Monoclinic Ta2W2CN3 from first principles

This crystal was derived from Ta2Nb2CN3 (Cm; itself made from NbN by substitution) by replacing Nb by W.

We optimised the atoms and lattice with plane-wave PBEsol in Quantum ESPRESSO, keeping the symmetry.

Computing times, on virtual CPUs of a shared server
Method | k-points | One run
PBEsol (Quantum ESPRESSO) | 12×8×12 | 2.5 min on 16 CPUs
LAK (VASP) | 12×8×12 | not given
One run is the wall time to compute the 8-atom cell from scratch, at fixed geometry with those k-points, plus any analysis of its bands, orbitals and charges, which differs between methods.

The density of states is a broadened average over interpolated bands, and can be 20% or more from the value at the Fermi level itself. The formation energy's elemental references include diamond-cubic C.

{"space_group": "Cm (No. 8)", "abc_angstrom": [13.123, 3.102, 5.273], "angles": [90, 112.57, 90], "sites": [["C", "2a", 0.923, 0, 0.6236], ["N", "2a", 0.6761, 0, 0.9892], ["N", "2a", 0.1761, 0, 0.5016], ["N", "2a", 0.4332, 0, 0.1013], ["W", "2a", 0.5165, 0, 0.8479], ["W", "2a", 0.7637, 0, 0.4202], ["Ta", "2a", 0.012, 0, 0.3563], ["Ta", "2a", 0.2694, 0, 0.9299]]}

Property | PBEsol
Formation energy (eV/atom) | −0.380
Volume per atom (Å³) | 12.39
Density of states at E_F (states/eV per atom) | 0.47

It has no band gap in PBEsol, and the states at the Fermi level are mainly W d and Ta d. Local-orbital LDA in the program SIESTA disagrees on the formation energy, giving −0.694 eV/atom. The machine-learned potential MACE-MPA-0 has no result, as it relaxes the parent to another structure.